Relaxed structures: HfBi2

In HfBi2, every Hf atom was replaced by Ti, Zr or Ta. Each began in the structure of HfBi2, and the atoms and the lattice relaxed within its symmetry.

TiBi2 (Pnma), relaxed in PBEsol (GPAW):
{"group": "Pnma", "cell": {"a": 7.62, "b": 3.951, "c": 9.548}, "sites": [["Bi", "4c", 0.0423, 0.25, 0.1588], ["Bi", "4c", 0.1438, 0.25, 0.5509], ["Ti", "4c", 0.246, 0.75, 0.3395]]}

ZrBi2 (Pnma), relaxed in r2SCAN (VASP):
{"group": "Pnma", "cell": {"a": 7.763, "b": 4.171, "c": 9.994}, "sites": [["Bi", "4c", 0.0613, 0.25, 0.1529], ["Bi", "4c", 0.1343, 0.25, 0.5475], ["Zr", "4c", 0.241, 0.25, 0.8404]]}

ZrBi2 (Pnma), relaxed in PBEsol (GPAW):
{"group": "Pnma", "cell": {"a": 7.696, "b": 4.095, "c": 9.879}, "sites": [["Bi", "4c", 0.0569, 0.25, 0.1527], ["Bi", "4c", 0.1359, 0.25, 0.5488], ["Zr", "4c", 0.2447, 0.25, 0.8398]]}

TaBi2 (Pnma), relaxed in PBEsol (GPAW):
{"group": "Pnma", "cell": {"a": 7.998, "b": 3.754, "c": 9.605}, "sites": [["Bi", "4c", 0.0364, 0.25, 0.1542], ["Bi", "4c", 0.1368, 0.25, 0.5745], ["Ta", "4c", 0.2317, 0.75, 0.3562]]}

TiBi2 (Pnma), held on the lattice of HfBi2, relaxed in r2SCAN (VASP):
{"group": "Pnma", "cell": {"a": 7.741, "b": 4.162, "c": 9.876}, "sites": [["Bi", "4c", 0.0505, 0.25, 0.1598], ["Bi", "4c", 0.1424, 0.25, 0.5468], ["Ti", "4c", 0.2486, 0.25, 0.8398]]}

TiBi2 (Pnma), held on the lattice of HfBi2, relaxed in PBEsol (GPAW):
{"group": "Pnma", "cell": {"a": 7.686, "b": 4.111, "c": 9.795}, "sites": [["Bi", "4c", 0.0455, 0.25, 0.1605], ["Bi", "4c", 0.1435, 0.25, 0.5488], ["Ti", "4c", 0.2466, 0.75, 0.3389]]}
